Relaxed structures: RuCoNi2Si8

A uniaxial stress strained RuCoNi2Si8 along [1-100]. Positive strain is tensile. The atoms and the rest of the lattice relaxed, so that the only stress is the imposed one.

RuCoNi2Si8 (R-3m), unstable to distortion according to a learned potential, relaxed in PBEsol:
{"group": "R-3m", "cell": {"a": 3.809, "c": 37.955}, "sites": [["Co", "3a", 0, 0, 0], ["Ni", "6c", 0, 0, 0.2531], ["Ru", "3b", 0, 0, 0.5], ["Si", "6c", 0, 0, 0.0599], ["Si", "6c", 0, 0, 0.1916], ["Si", "6c", 0, 0, 0.3146], ["Si", "6c", 0, 0, 0.4354]]}

RuCoNi2Si8 (R-3m), -1% uniaxial strain along [1-100], relaxed in PBEsol:
{"group": "C2/m", "cell": {"a": 6.532, "b": 3.828, "c": 12.874, "beta": 100.07}, "sites": [["Co", "2a", 0, 0, 0], ["Ni", "4i", 0.2472, 0.5, 0.2407], ["Ru", "2d", 0, 0.5, 0.5], ["Si", "4i", 0.0611, 0, 0.1795], ["Si", "4i", 0.0651, 0.5, 0.6937], ["Si", "4i", 0.1847, 0.5, 0.0565], ["Si", "4i", 0.1899, 0, 0.5752]]}

RuCoNi2Si8 (R-3m), -2% uniaxial strain along [1-100], relaxed in PBEsol:
{"group": "C2/m", "cell": {"a": 6.466, "b": 3.845, "c": 12.912, "beta": 100.28}, "sites": [["Co", "2a", 0, 0, 0], ["Ni", "4i", 0.2475, 0.5, 0.2407], ["Ru", "2d", 0, 0.5, 0.5], ["Si", "4i", 0.0622, 0, 0.179], ["Si", "4i", 0.0654, 0.5, 0.6935], ["Si", "4i", 0.1841, 0.5, 0.0569], ["Si", "4i", 0.1883, 0, 0.5757]]}

RuCoNi2Si8 (R-3m), -3% uniaxial strain along [1-100], relaxed in PBEsol:
{"group": "C2/m", "cell": {"a": 6.401, "b": 3.861, "c": 12.959, "beta": 100.47}, "sites": [["Co", "2a", 0, 0, 0], ["Ni", "4i", 0.248, 0.5, 0.2407], ["Ru", "2d", 0, 0.5, 0.5], ["Si", "4i", 0.0634, 0, 0.1785], ["Si", "4i", 0.0657, 0.5, 0.6931], ["Si", "4i", 0.1836, 0.5, 0.0574], ["Si", "4i", 0.1866, 0, 0.5764]]}

RuCoNi2Si8 (R-3m), -3% uniaxial strain along [1-100], other dimensions held, relaxed in PBEsol:
{"group": "C2/m", "cell": {"a": 6.4, "b": 3.81, "c": 12.83, "beta": 99.57}, "sites": [["Co", "2a", 0, 0, 0], ["Ni", "4i", 0.2477, 0.5, 0.2406], ["Ru", "2d", 0, 0.5, 0.5], ["Si", "4i", 0.0631, 0, 0.1786], ["Si", "4i", 0.066, 0.5, 0.6935], ["Si", "4i", 0.1832, 0.5, 0.0573], ["Si", "4i", 0.1874, 0, 0.5767]]}
